Relaxed structures: TiRhCoIn

One point defect at a time was put into TiRhCoIn: Rh-on-Ti antisite; Rh vacancy. The perfect cell has 32 atoms. Its lattice was held, and the atoms relaxed.

TiRhCoIn (I-4m2), spin-polarized, relaxed in r2SCAN:
{"group": "I-4m2", "cell": {"a": 4.388, "c": 6.2}, "sites": [["Co", "2d", 0, 0.5, 0.75], ["In", "2b", 0, 0, 0.5], ["Rh", "2c", 0, 0.5, 0.25], ["Ti", "2a", 0, 0, 0]]}

A neutral Rh-on-Ti antisite in TiRhCoIn (I-4m2), 32-atom cell, spin-polarized, relaxed in r2SCAN:
{"group": "I-4m2", "cell": {"a": 8.776, "c": 12.401}, "sites": [["Co", "8i", 0, 0.2479, 0.8754], ["Co", "8i", 0, 0.2482, 0.376], ["In", "2c", 0, 0.5, 0.25], ["In", "2d", 0, 0.5, 0.75], ["In", "4e", 0, 0, 0.249], ["In", "8g", 0.2481, 0.2481, 0], ["Rh", "2a", 0, 0, 0], ["Rh", "8i", 0, 0.2494, 0.6243], ["Rh", "8i", 0, 0.2518, 0.1264], ["Ti", "2b", 0, 0, 0.5], ["Ti", "4f", 0, 0.5, 0.0009], ["Ti", "8h", 0.2493, 0.2507, 0.25]]}

A neutral Rh vacancy in TiRhCoIn (I-4m2), 32-atom cell, spin-polarized, relaxed in r2SCAN:
{"group": "I-4m2", "cell": {"a": 8.776, "c": 12.401}, "sites": [["Co", "2c", 0, 0.5, 0.25], ["Co", "2d", 0, 0.5, 0.75], ["Co", "4e", 0, 0, 0.2523], ["Co", "8g", 0.2467, 0.2467, 0.5], ["In", "8i", 0, 0.2318, 0.1159], ["In", "8i", 0, 0.2496, 0.625], ["Rh", "2b", 0, 0, 0.5], ["Rh", "4f", 0, 0.5, 0.0032], ["Rh", "8h", 0.2476, 0.2524, 0.25], ["Ti", "8i", 0, 0.2528, 0.3738], ["Ti", "8i", 0, 0.2533, 0.8734]]}

A neutral Rh vacancy in TiRhCoIn (I-4m2), 32-atom cell, spin-polarized, relaxed in PBEsol:
{"group": "I-4m2", "cell": {"a": 8.693, "c": 12.278}, "sites": [["Co", "2c", 0, 0.5, 0.25], ["Co", "2d", 0, 0.5, 0.75], ["Co", "4e", 0, 0, 0.2534], ["Co", "8g", 0.2461, 0.2461, 0.5], ["In", "8i", 0, 0.2282, 0.114], ["In", "8i", 0, 0.2501, 0.6251], ["Rh", "2b", 0, 0, 0.5], ["Rh", "4f", 0, 0.5, 0.0037], ["Rh", "8h", 0.2465, 0.2535, 0.25], ["Ti", "8i", 0, 0.2523, 0.8735], ["Ti", "8i", 0, 0.2533, 0.3733]]}
